Relaxed structures: Fe2Si

Hydrostatic pressure was applied to Fe2Si. The atoms and the lattice relaxed at each pressure.

Fe2Si (P-62m), spin-polarized, relaxed in PBEsol (VASP):
{"group": "P-62m", "cell": {"a": 6.382, "c": 2.847}, "sites": [["Fe", "3f", 0, 0.3842, 0], ["Fe", "3g", 0, 0.7214, 0.5], ["Si", "1a", 0, 0, 0], ["Si", "2d", "1/3", "2/3", 0.5]]}

Fe2Si (P-62m), spin-polarized, relaxed in mBEEF (VASP):
{"group": "P-62m", "cell": {"a": 6.285, "c": 2.986}, "sites": [["Fe", "3f", 0, 0.3905, 0], ["Fe", "3g", 0, 0.732, 0.5], ["Si", "1a", 0, 0, 0], ["Si", "2d", "1/3", "2/3", 0.5]]}

Fe2Si (P-62m), at 1.5 GPa, spin-polarized, relaxed in PBEsol (VASP):
{"group": "P-62m", "cell": {"a": 6.486, "c": 2.685}, "sites": [["Fe", "3f", 0, 0.3769, 0], ["Fe", "3g", 0, 0.7107, 0.5], ["Si", "1a", 0, 0, 0], ["Si", "2d", "1/3", "2/3", 0.5]]}

Fe2Si (P-62m), at 1.5 GPa, spin-polarized, relaxed in mBEEF (VASP) (doubtful: it relaxed to a cell whose proportions differ from the given one's by over 8%):
{"group": "P-62m", "cell": {"a": 6.274, "c": 2.974}, "sites": [["Fe", "3f", 0, 0.3904, 0], ["Fe", "3g", 0, 0.7317, 0.5], ["Si", "1a", 0, 0, 0], ["Si", "2d", "1/3", "2/3", 0.5]]}

Fe2Si (P-62m), at 3 GPa, spin-polarized, relaxed in PBEsol (VASP):
{"group": "P-62m", "cell": {"a": 6.48, "c": 2.669}, "sites": [["Fe", "3f", 0, 0.3763, 0], ["Fe", "3g", 0, 0.71, 0.5], ["Si", "1a", 0, 0, 0], ["Si", "2d", "1/3", "2/3", 0.5]]}

Fe2Si (P-62m), at 3 GPa, spin-polarized, relaxed in mBEEF (VASP) (doubtful: it relaxed to a cell whose proportions differ from the given one's by over 8%):
{"group": "P-62m", "cell": {"a": 6.264, "c": 2.963}, "sites": [["Fe", "3f", 0, 0.3908, 0], ["Fe", "3g", 0, 0.7315, 0.5], ["Si", "1a", 0, 0, 0], ["Si", "2d", "1/3", "2/3", 0.5]]}

Fe2Si (P-62m), at 6 GPa, spin-polarized, relaxed in PBEsol (VASP):
{"group": "P-62m", "cell": {"a": 6.468, "c": 2.636}, "sites": [["Fe", "3f", 0, 0.375, 0], ["Fe", "3g", 0, 0.7085, 0.5], ["Si", "1a", 0, 0, 0], ["Si", "2d", "1/3", "2/3", 0.5]]}
